Relaxed structures: SnZnSe2

In a sheet of SnZnSe2, every Se atom was replaced by S or Te. Each began in the structure of SnZnSe2, and the atoms and the in-plane lattice relaxed within its symmetry.

A sheet of SnZnS2, relaxed in r2SCAN (VASP):
4
Lattice="3.8268 0 0 -1.9134 3.3141 0 0 0 17.6624" pbc="T T F"
S 1.913 1.105 6.394
Sn 0 0 7.784
Zn 0 0 10.825
S 1.913 1.105 11.171

A sheet of SnZnS2, relaxed in PBEsol (GPAW):
4
Lattice="3.7987 0 0 -1.8993 3.2898 0 0 0 17.6624" pbc="T T F"
S 1.899 1.097 6.448
Sn 0 0 7.848
Zn 0 0 10.732
S 1.899 1.097 11.146

A sheet of SnZnS2, held on the lattice of SnZnSe2, relaxed in r2SCAN (VASP):
4
Lattice="3.9963 0 0 -1.9982 3.4609 0 0 0 17.9178" pbc="T T F"
S 1.998 1.154 6.627
Sn 0 0 7.927
Zn 0 0 10.922
S 1.998 1.154 11.16

A sheet of SnZnS2, held on the lattice of SnZnSe2, relaxed in PBEsol (GPAW):
4
Lattice="3.9635 0 0 -1.9818 3.4325 0 0 0 17.9178" pbc="T T F"
S 1.982 1.144 6.674
Sn 0 0 7.981
Zn 0 0 10.85
S 1.982 1.144 11.132
